Mn2NbTe4 (C2/m)

This crystal was modelled from Ti2NbTe4 (C2/m) by replacing Ti by Mn.

Method
We optimised the atoms and lattice with plane-wave r2SCAN in VASP, keeping the symmetry. For comparison we relaxed it with PBEsol (GPAW).

Computing times, on virtual CPUs of a shared Intel Xeon server
Method | k-points | One run
r2SCAN (VASP) | 10×6×10 | not given
PBEsol (GPAW) | 10×6×10 | 10 min on 8 CPUs
HSE06 (VASP) | 6×3×6 | not given
PBEsol+DMFT (w2dynamics) | 8×6×8 | not given
One run is the wall time to compute the 7-atom cell from scratch, at fixed geometry with those k-points, plus any analysis of its bands, orbitals and charges, which differs between methods. DMFT's k-points and times are for primitive cells, which can have fewer atoms, and one run covers its bands and all the iterations of its loop.

A machine-learned potential finds that this structure, once disturbed, distorts and gains at least 7 meV per atom. r2SCAN tends to overstate a metal's moments. The formation energy's elemental references include antiferromagnetic fcc Mn. The density of states is a broadened average over interpolated bands, and can be 20% or more from the value at the Fermi level itself. Bulk Mn2NbTe4 was computed with parallel spins. At its relaxed geometry under PBEsol, one antiparallel start ends about 20 meV per magnetic atom higher, and no other order was tried. That test may not hold for r2SCAN, which finds much larger moments.

Structure
{"space_group": "C2/m (No. 12)", "abc_angstrom": [14.45, 3.982, 7.239], "angles": [90, 119.96, 90], "sites": [["Mn", "4i", 0.2494, 0, 0.2134], ["Nb", "2a", 0, 0, 0], ["Te", "4i", 0.1125, 0, 0.7741], ["Te", "4i", 0.632, 0, 0.2979]]}

Properties
Property | r2SCAN | PBEsol
Formation energy (eV/atom) | −0.474 | −0.192
Spin moment per atom (μB) | 1.28 | 0.96
Volume per atom (Å³) | 25.78 | 22.60
Density of states at E_F (states/eV per atom) | 0.39 | 0.80

It has no band gap in r2SCAN, and the states at the Fermi level are mainly Nb d and Te p. The machine-learned potential SevenNet-l3i5 has no result, as it relaxes the crystal to another structure. Dynamical mean-field theory (PBEsol+DMFT in w2dynamics; U = 6 eV and J = 0.76 eV on Mn d; U = 3 eV and J = 0.48 eV on Nb d; a static U of 2 eV on Te p) describes the paramagnet at 600 K. Such results depend on U and J, and some true Mott insulators stay metals. The paramagnet is a bad metal, in which d electrons of Mn scatter too strongly to form quasiparticles, so it has no mass enhancement. It has unscreened d moments of up to 3.9 μB.